Relaxed structures: Cu2CdSnSe4

In Cu2CdSnSe4, one Sn atom in 4 was replaced by Na or Hf. All runs used one cell of 32 atoms, in which the atoms and the lattice relaxed.

Na substituting for Sn in Cu2CdSnSe4 (I-42m), 1 in 4, relaxed in r2SCAN (VASP):
{"group": "I-4m2", "cell": {"a": 8.25, "c": 23.165}, "sites": [["Cd", "4e", 0, 0, 0.2422], ["Cd", "4f", 0, 0.5, 0.5071], ["Cu", "16j", 0.2425, 0.2517, 0.6249], ["Na", "2a", 0, 0, 0], ["Se", "8i", 0, 0.2465, 0.6839], ["Se", "8i", 0, 0.2465, 0.4311], ["Se", "8i", 0, 0.2511, 0.9242], ["Se", "8i", 0, 0.2626, 0.1769], ["Sn", "2b", 0, 0, 0.5], ["Sn", "2c", 0, 0.5, 0.25], ["Sn", "2d", 0, 0.5, 0.75]]}

Na substituting for Sn in Cu2CdSnSe4 (I-42m), 1 in 4, relaxed in PBEsol (VASP):
{"group": "I-4m2", "cell": {"a": 8.185, "c": 23.031}, "sites": [["Cd", "4e", 0, 0, 0.2425], ["Cd", "4f", 0, 0.5, 0.5066], ["Cu", "16j", 0.2429, 0.2504, 0.6251], ["Na", "2a", 0, 0, 0], ["Se", "8i", 0, 0.2445, 0.6829], ["Se", "8i", 0, 0.2489, 0.4303], ["Se", "8i", 0, 0.2525, 0.9236], ["Se", "8i", 0, 0.2604, 0.176], ["Sn", "2b", 0, 0, 0.5], ["Sn", "2c", 0, 0.5, 0.25], ["Sn", "2d", 0, 0.5, 0.75]]}

Hf substituting for Sn in Cu2CdSnSe4 (I-42m), 1 in 4, relaxed in r2SCAN (VASP):
{"group": "I-4m2", "cell": {"a": 8.285, "c": 22.877}, "sites": [["Cd", "4e", 0, 0, 0.2506], ["Cd", "4f", 0, 0.5, 0.0003], ["Cu", "16j", 0.2497, 0.2501, 0.125], ["Hf", "2a", 0, 0, 0], ["Se", "8i", 0, 0.2402, 0.9319], ["Se", "8i", 0, 0.2437, 0.4297], ["Se", "8i", 0, 0.2558, 0.1799], ["Se", "8i", 0, 0.2566, 0.6796], ["Sn", "2b", 0, 0, 0.5], ["Sn", "2c", 0, 0.5, 0.25], ["Sn", "2d", 0, 0.5, 0.75]]}

Hf substituting for Sn in Cu2CdSnSe4 (I-42m), 1 in 4, relaxed in PBEsol (VASP):
{"group": "I-4m2", "cell": {"a": 8.222, "c": 22.73}, "sites": [["Cd", "4e", 0, 0, 0.2506], ["Cd", "4f", 0, 0.5, 0.0005], ["Cu", "16j", 0.2497, 0.2498, 0.1249], ["Hf", "2a", 0, 0, 0], ["Se", "8i", 0, 0.2415, 0.9313], ["Se", "8i", 0, 0.2456, 0.4288], ["Se", "8i", 0, 0.2537, 0.179], ["Se", "8i", 0, 0.2547, 0.6787], ["Sn", "2b", 0, 0, 0.5], ["Sn", "2c", 0, 0.5, 0.25], ["Sn", "2d", 0, 0.5, 0.75]]}
